Relaxed structures: Ga5N4P

One point defect at a time was put into Ga5N4P: Ga vacancy (site 2 of 5); Ga interstitial. The perfect cell has 30 atoms. Its lattice was held, and the atoms relaxed.

Ga5N4P (R3m), relaxed in r2SCAN+D4+SOC:
{"group": "R3m", "cell": {"a": 3.286, "c": 40.985}, "sites": [["Ga", "3a", 0, 0, 0.0042], ["Ga", "3a", 0, 0, 0.1908], ["Ga", "3a", 0, 0, 0.3998], ["Ga", "3a", 0, 0, 0.6084], ["Ga", "3a", 0, 0, 0.7954], ["N", "3a", 0, 0, 0.1436], ["N", "3a", 0, 0, 0.3523], ["N", "3a", 0, 0, 0.748], ["N", "3a", 0, 0, 0.9566], ["P", "3a", 0, 0, 0.5514]]}

A neutral Ga vacancy (site 2 of 5) in Ga5N4P (R3m), 30-atom cell, relaxed in r2SCAN:
29
Lattice="4.9501 -2.8579 0 4.9501 2.8579 0 -1.65 0.9526 13.6952" pbc="T T T"
N 3.312 -0.007 1.788
N 6.601 0.017 1.788
N 4.936 2.848 1.788
Ga 4.958 -0.957 2.269
Ga 1.65 -0.943 2.279
Ga 3.292 1.901 2.279
P 4.955 -0.955 4.68
P 1.65 -0.948 4.707
P 3.296 1.903 4.707
Ga 3.312 -1.899 5.925
Ga 4.95 0.939 5.925
Ga 1.639 0.959 5.936
N 3.319 -1.894 7.799
N 4.95 0.93 7.799
N 1.631 0.964 7.807
Ga -0.001 0.011 8.499
Ga 3.312 -0.007 8.499
Ga 6.59 -0.005 8.499
N 3.049 0.145 10.325
N 6.854 0.147 10.324
N 4.95 2.565 10.324
Ga 1.651 -0.952 11
Ga 3.3 1.905 11
N 1.65 -0.952 12.952
N 3.299 1.905 12.952
N 4.948 -0.952 13.112
Ga 3.327 -1.89 13.439
Ga 4.95 0.921 13.439
Ga 1.62 0.97 13.439

A neutral Ga vacancy (site 2 of 5) in Ga5N4P (R3m), 30-atom cell, relaxed in PBEsol:
29
Lattice="4.938 -2.851 0 4.938 2.851 0 -1.646 0.9503 13.7271" pbc="T T T"
N 3.305 -0.007 1.789
N 6.586 0.018 1.789
N 4.923 2.84 1.789
Ga 4.948 -0.956 2.267
Ga 1.646 -0.939 2.278
Ga 3.282 1.895 2.278
P 4.945 -0.954 4.679
P 1.646 -0.944 4.707
P 3.287 1.897 4.707
Ga 3.305 -1.894 5.947
Ga 4.938 0.936 5.947
Ga 1.635 0.957 5.961
N 3.31 -1.891 7.823
N 4.938 0.93 7.823
N 1.629 0.96 7.833
Ga -0.001 0.011 8.524
Ga 3.304 -0.007 8.524
Ga 6.574 -0.004 8.524
N 3.054 0.137 10.353
N 6.824 0.139 10.353
N 4.937 2.573 10.353
Ga 1.646 -0.95 11.024
Ga 3.292 1.9 11.024
N 1.646 -0.949 12.981
N 3.291 1.9 12.981
N 4.936 -0.949 13.143
Ga 3.319 -1.885 13.468
Ga 4.938 0.92 13.468
Ga 1.617 0.967 13.468

A neutral Ga vacancy (site 2 of 5) in Ga5N4P (R3m), 30-atom cell, relaxed in r2SCAN+D4+SOC:
29
Lattice="4.9295 -2.846 0 4.9295 2.846 0 -1.6432 0.9487 13.6618" pbc="T T T"
N 3.298 -0.007 1.782
N 6.574 0.016 1.782
N 4.916 2.837 1.782
Ga 4.938 -0.953 2.261
Ga 1.643 -0.939 2.271
Ga 3.278 1.893 2.271
P 4.934 -0.952 4.664
P 1.643 -0.944 4.69
P 3.282 1.895 4.69
Ga 3.297 -1.891 5.912
Ga 4.93 0.936 5.912
Ga 1.633 0.955 5.923
N 3.304 -1.888 7.782
N 4.93 0.929 7.782
N 1.626 0.958 7.789
Ga -0.001 0.013 8.481
Ga 3.3 -0.008 8.482
Ga 6.561 -0.006 8.481
N 3.05 0.136 10.306
N 6.811 0.138 10.305
N 4.929 2.571 10.305
Ga 1.643 -0.948 10.974
Ga 3.286 1.897 10.974
N 1.643 -0.948 12.922
N 3.285 1.897 12.922
N 4.928 -0.948 13.073
Ga 3.313 -1.882 13.403
Ga 4.93 0.918 13.403
Ga 1.613 0.966 13.403

A neutral Ga interstitial in Ga5N4P (R3m), 30-atom cell, relaxed in r2SCAN:
31
Lattice="4.9501 -2.8579 0 4.9501 2.8579 0 -1.65 0.9526 13.6952" pbc="T T T"
N 6.433 -0.678 1.555
N 4.28 -2.455 1.718
N 3.849 0.448 1.709
Ga 2.015 0.454 2.001
Ga 7.401 0.822 1.952
Ga 4.862 -0.851 2.573
Ga 4.388 1.819 2.907
P 6.531 1.939 3.704
P 4.883 -0.996 4.948
P 3.266 1.846 4.998
Ga 1.586 0.541 5.917
Ga 5.17 1.023 6.036
Ga 7.905 1.038 5.989
N 1.583 0.843 7.864
N 4.888 0.842 7.936
N 8.182 0.857 7.914
Ga 4.879 2.761 8.446
Ga 3.23 -0.097 8.468
Ga 6.535 -0.121 8.462
N 3.216 -0.106 10.398
N 6.515 -0.121 10.389
N 4.875 2.742 10.36
Ga 4.863 -1.094 10.935
Ga 3.225 1.814 10.934
Ga 6.513 1.792 10.948
N -0.1 1.728 12.856
N 3.225 1.824 12.854
N 6.48 1.786 12.878
Ga 4.788 0.758 13.366
Ga 1.631 0.857 13.465
Ga 3.156 3.706 13.548

A neutral Ga interstitial in Ga5N4P (R3m), 30-atom cell, relaxed in PBEsol:
31
Lattice="4.938 -2.851 0 4.938 2.851 0 -1.646 0.9503 13.7271" pbc="T T T"
N 6.402 -0.682 1.552
N 3.804 0.41 1.684
N 9.229 0.371 1.711
Ga 7.401 0.78 2.01
Ga 1.982 0.448 2.056
Ga 4.835 -0.864 2.583
Ga 4.401 1.771 2.895
P 6.528 1.899 3.763
P 4.875 -1.001 4.942
P 3.221 1.84 4.961
Ga 1.578 0.53 5.953
Ga 5.125 1.035 6.034
Ga 7.885 1.04 5.994
N 4.869 0.847 7.941
N 1.577 0.853 7.89
N 8.159 0.86 7.922
Ga 3.22 -0.091 8.487
Ga 6.515 -0.107 8.479
Ga 4.864 2.761 8.462
N 3.212 -0.097 10.424
N 6.502 -0.105 10.413
N 4.867 2.745 10.38
Ga 4.857 -1.08 10.961
Ga 3.222 1.82 10.955
Ga 6.499 1.802 10.979
N -0.083 1.731 12.889
N 3.234 1.836 12.88
N 6.471 1.802 12.918
Ga 4.792 0.771 13.4
Ga 1.642 0.874 13.493
Ga 8.102 0.859 13.57

A neutral Ga interstitial in Ga5N4P (R3m), 30-atom cell, relaxed in r2SCAN+D4+SOC:
31
Lattice="4.9295 -2.846 0 4.9295 2.846 0 -1.6432 0.9487 13.6618" pbc="T T T"
N 6.412 -0.669 1.549
N 4.276 -2.441 1.713
N 3.838 0.452 1.705
Ga 7.38 0.83 1.934
Ga 2.007 0.456 2
Ga 4.849 -0.84 2.573
Ga 4.373 1.816 2.907
P 6.516 1.926 3.7
P 4.859 -0.991 4.936
P 3.245 1.84 4.983
Ga 1.574 0.534 5.902
Ga 5.144 1.022 6.023
Ga 7.863 1.036 5.971
N 1.573 0.839 7.844
N 4.862 0.837 7.918
N 8.144 0.853 7.892
Ga 3.213 -0.098 8.447
Ga 6.505 -0.121 8.44
Ga 4.854 2.749 8.424
N 4.853 2.728 10.334
N 3.201 -0.107 10.374
N 6.486 -0.122 10.364
Ga 4.841 -1.091 10.909
Ga 3.21 1.804 10.907
Ga 6.484 1.783 10.922
N -0.098 1.716 12.824
N 3.212 1.814 12.822
N 6.454 1.774 12.848
Ga 4.769 0.752 13.331
Ga 1.623 0.85 13.434
Ga 3.147 3.685 13.517
